Relaxed structures: Sc2Pt8GaSb

Hydrostatic pressure was applied to Sc2Pt8GaSb. The atoms and the lattice relaxed at each pressure.

Sc2Pt8GaSb (R3m), at 3 GPa, relaxed in PBEsol (VASP):
{"group": "R3m", "cell": {"a": 5.233, "c": 25.89}, "sites": [["Ga", "3a", 0, 0, 0.142], ["Pt", "3a", 0, 0, 0.3131], ["Pt", "3a", 0, 0, 0.8114], ["Pt", "9b", 0.001, 0.5005, 0.5619], ["Pt", "9b", 0.167, 0.3341, 0.396], ["Sb", "3a", 0, 0, 0.6107], ["Sc", "3a", 0, 0, 0.0105], ["Sc", "3a", 0, 0, 0.4888]]}

Sc2Pt8GaSb (R3m), at 6 GPa, relaxed in PBEsol (VASP):
{"group": "R3m", "cell": {"a": 5.208, "c": 25.712}, "sites": [["Ga", "3a", 0, 0, 0.1401], ["Pt", "3a", 0, 0, 0.313], ["Pt", "3a", 0, 0, 0.8114], ["Pt", "9b", 0.0008, 0.5004, 0.5616], ["Pt", "9b", 0.1669, 0.3338, 0.3961], ["Sb", "3a", 0, 0, 0.6124], ["Sc", "3a", 0, 0, 0.0097], ["Sc", "3a", 0, 0, 0.4904]]}

Sc2Pt8GaSb (R3m), at 12 GPa, relaxed in PBEsol (VASP):
{"group": "R3m", "cell": {"a": 5.163, "c": 25.428}, "sites": [["Ga", "3a", 0, 0, 0.1372], ["Pt", "3a", 0, 0, 0.3127], ["Pt", "3a", 0, 0, 0.8115], ["Pt", "9b", 0.0005, 0.5003, 0.5613], ["Pt", "9b", 0.1668, 0.3335, 0.3962], ["Sb", "3a", 0, 0, 0.615], ["Sc", "3a", 0, 0, 0.0084], ["Sc", "3a", 0, 0, 0.4927]]}
